Relaxed structures: Cu2Sn3

Films of Cu2Sn3 with (0001) faces were cut to different thicknesses. Each has the bulk's composition, and bare surfaces. The in-plane lattice was held at the bulk's, and all atoms relaxed.

Cu2Sn3 (P63/mmc), relaxed in BEEF-vdW (VASP):
{"group": "P6_3/mmc", "cell": {"a": 4.446, "c": 12.933}, "sites": [["Cu", "4f", "1/3", "2/3", 0.1503], ["Sn", "2b", 0, 0, 0.25], ["Sn", "4f", "1/3", "2/3", 0.5717]]}

Cu2Sn3 (P63/mmc), relaxed in LDA (CP2K):
{"group": "P6_3/mmc", "cell": {"a": 4.276, "c": 12.486}, "sites": [["Cu", "4f", "1/3", "2/3", 0.1506], ["Sn", "2b", 0, 0, 0.25], ["Sn", "4f", "1/3", "2/3", 0.5709]]}

The (0001) surface of Cu2Sn3 (P63/mmc), 6.3 Å film, relaxed in r2SCAN (our DFT code):
5
Lattice="4.3418 0 0 -2.1709 3.7601 0 0 0 17.4713" pbc="T T F"
Sn 2.171 1.253 6.52
Cu 0 2.507 7.46
Sn 0 0 8.736
Cu 0 2.507 10.012
Sn 2.171 1.253 10.951

The (0001) surface of Cu2Sn3 (P63/mmc), 6.3 Å film, relaxed in PBEsol (our DFT code):
5
Lattice="4.3206 0 0 -2.1603 3.7417 0 0 0 17.4713" pbc="T T F"
Sn 2.16 1.247 6.551
Cu 0 2.494 7.465
Sn 0 0 8.736
Cu 0 2.494 10.006
Sn 2.16 1.247 10.92

The (0001) surface of Cu2Sn3 (P63/mmc), 6.3 Å film, relaxed in BEEF-vdW (VASP):
5
Lattice="4.4459 0 0 -2.2229 3.8502 0 0 0 17.4713" pbc="T T F"
Sn 2.223 1.283 6.497
Cu 0 2.567 7.409
Sn 0 0 8.736
Cu 0 2.567 10.062
Sn 2.223 1.283 10.974

The (0001) surface of Cu2Sn3 (P63/mmc), 6.3 Å film, relaxed in LDA (CP2K):
5
Lattice="4.275 0 0 -2.1375 3.7023 0 0 0 17.4713" pbc="T T F"
Sn 2.138 1.234 6.544
Cu 0 2.468 7.469
Sn 0 0 8.736
Cu 0 2.468 10.002
Sn 2.138 1.234 10.927

The (0001) surface of Cu2Sn3 (P63/mmc), 12.6 Å film, relaxed in r2SCAN (our DFT code):
10
Lattice="4.3418 0 0 -2.1709 3.7601 0 0 0 23.7481" pbc="T T F"
Sn 2.171 1.253 6.438
Cu 0 2.507 7.472
Sn 0 0 8.521
Cu 0 2.507 10
Sn 2.171 1.253 10.975
Sn 0 2.507 12.773
Cu 2.171 1.253 13.748
Sn 0 0 15.227
Cu 2.171 1.253 16.276
Sn 0 2.507 17.31

The (0001) surface of Cu2Sn3 (P63/mmc), 12.6 Å film, relaxed in PBEsol (our DFT code):
10
Lattice="4.3206 0 0 -2.1603 3.7417 0 0 0 23.7481" pbc="T T F"
Sn 2.16 1.247 6.505
Cu 0 2.494 7.495
Sn 0 0 8.601
Cu 0 2.494 10.013
Sn 2.16 1.247 10.959
Sn 0 2.494 12.79
Cu 2.16 1.247 13.735
Sn 0 0 15.147
Cu 2.16 1.247 16.253
Sn 0 2.494 17.243

The (0001) surface of Cu2Sn3 (P63/mmc), 12.6 Å film, relaxed in BEEF-vdW (VASP):
10
Lattice="4.4459 0 0 -2.2229 3.8502 0 0 0 23.7481" pbc="T T F"
Sn 2.223 1.283 6.315
Cu 0 2.567 7.37
Sn 0 0 8.454
Cu 0 2.567 9.969
Sn 2.223 1.283 10.946
Sn 0 2.567 12.802
Cu 2.223 1.283 13.78
Sn 0 0 15.294
Cu 2.223 1.283 16.378
Sn 0 2.567 17.434

The (0001) surface of Cu2Sn3 (P63/mmc), 12.6 Å film, relaxed in LDA (CP2K):
10
Lattice="4.275 0 0 -2.1375 3.7023 0 0 0 23.7481" pbc="T T F"
Sn 2.138 1.234 6.513
Cu 0 2.468 7.524
Sn 0 0 8.608
Cu 0 2.468 10.023
Sn 2.138 1.234 10.975
Sn 0 2.468 12.773
Cu 2.138 1.234 13.725
Sn 0 0 15.14
Cu 2.138 1.234 16.225
Sn 0 2.468 17.235

The (0001) surface of Cu2Sn3 (P63/mmc), 18.8 Å film, relaxed in r2SCAN (our DFT code):
15
Lattice="4.3418 0 0 -2.1709 3.7601 0 0 0 30.025" pbc="T T F"
Sn 2.171 1.253 6.378
Cu 0 2.507 7.478
Sn 0 0 8.462
Cu 0 2.507 9.983
Sn 2.171 1.253 10.928
Sn 0 2.507 12.738
Cu 2.171 1.253 13.747
Sn 0 0 15.012
Cu 2.171 1.253 16.278
Sn 0 2.507 17.287
Sn 2.171 1.253 19.096
Cu 0 2.507 20.042
Sn 0 0 21.563
Cu 0 2.507 22.547
Sn 2.171 1.253 23.647

The (0001) surface of Cu2Sn3 (P63/mmc), 18.8 Å film, relaxed in PBEsol (our DFT code):
15
Lattice="4.3206 0 0 -2.1603 3.7417 0 0 0 30.025" pbc="T T F"
Sn 2.16 1.247 6.459
Cu 0 2.494 7.525
Sn 0 0 8.551
Cu 0 2.494 10.019
Sn 2.16 1.247 10.943
Sn 0 2.494 12.772
Cu 2.16 1.247 13.756
Sn 0 0 15.012
Cu 2.16 1.247 16.269
Sn 0 2.494 17.253
Sn 2.16 1.247 19.082
Cu 0 2.494 20.006
Sn 0 0 21.474
Cu 0 2.494 22.5
Sn 2.16 1.247 23.566

The (0001) surface of Cu2Sn3 (P63/mmc), 18.8 Å film, relaxed in BEEF-vdW (VASP):
15
Lattice="4.4459 0 0 -2.2229 3.8502 0 0 0 30.025" pbc="T T F"
Sn 2.223 1.283 6.173
Cu 0 2.567 7.292
Sn 0 0 8.31
Cu 0 2.567 9.874
Sn 2.223 1.283 10.824
Sn 0 2.567 12.701
Cu 2.223 1.283 13.713
Sn 0 0 15.012
Cu 2.223 1.283 16.312
Sn 0 2.567 17.324
Sn 2.223 1.283 19.201
Cu 0 2.567 20.151
Sn 0 0 21.715
Cu 0 2.567 22.733
Sn 2.223 1.283 23.852

The (0001) surface of Cu2Sn3 (P63/mmc), 18.8 Å film, relaxed in LDA (CP2K):
15
Lattice="4.275 0 0 -2.1375 3.7023 0 0 0 30.025" pbc="T T F"
Sn 2.138 1.234 6.492
Cu 0 2.468 7.567
Sn 0 0 8.578
Cu 0 2.468 10.046
Sn 2.138 1.234 10.977
Sn 0 2.468 12.772
Cu 2.138 1.234 13.765
Sn 0 0 15.012
Cu 2.138 1.234 16.26
Sn 0 2.468 17.253
Sn 2.138 1.234 19.048
Cu 0 2.468 19.979
Sn 0 0 21.447
Cu 0 2.468 22.458
Sn 2.138 1.234 23.533
